Relaxed structures: InAlN2

In InAlN2, a fraction x of the Al atoms was replaced by Ga. Every composition used one cell of 12 atoms with 3 of these sites, and the atoms and the lattice relaxed.

InAlN2 (P3m1), relaxed in LDA (Quantum ESPRESSO):
{"group": "P3m1", "cell": {"a": 3.277, "c": 5.402}, "sites": [["Al", "1a", 0, 0, 0.5041], ["In", "1b", "1/3", "2/3", 0.005], ["N", "1a", 0, 0, 0.8473], ["N", "1b", "1/3", "2/3", 0.4035]]}

In3Al2GaN6 (P31m), relaxed in LDA (Quantum ESPRESSO):
{"group": "P31m", "cell": {"a": 5.7, "c": 5.418}, "sites": [["Al", "2b", "1/3", "2/3", 0.4958], ["Ga", "1a", 0, 0, 0.4956], ["In", "3c", 0, 0.3357, 0.9954], ["N", "1a", 0, 0, 0.1434], ["N", "2b", "1/3", "2/3", 0.1536], ["N", "3c", 0, 0.3412, 0.5986]]}

In3AlGa2N6 (P31m), relaxed in LDA (Quantum ESPRESSO):
{"group": "P31m", "cell": {"a": 5.723, "c": 5.432}, "sites": [["Al", "1a", 0, 0, 0.5046], ["Ga", "2b", "1/3", "2/3", 0.5042], ["In", "3c", 0, 0.6689, 0.0041], ["N", "1a", 0, 0, 0.8457], ["N", "2b", "1/3", "2/3", 0.8554], ["N", "3c", 0, 0.6743, 0.3994]]}

InGaN2 (P3m1), relaxed in LDA (Quantum ESPRESSO):
{"group": "P3m1", "cell": {"a": 3.32, "c": 5.451}, "sites": [["Ga", "1a", 0, 0, 0.5045], ["In", "1b", "1/3", "2/3", 0.0035], ["N", "1a", 0, 0, 0.8546], ["N", "1b", "1/3", "2/3", 0.3973]]}
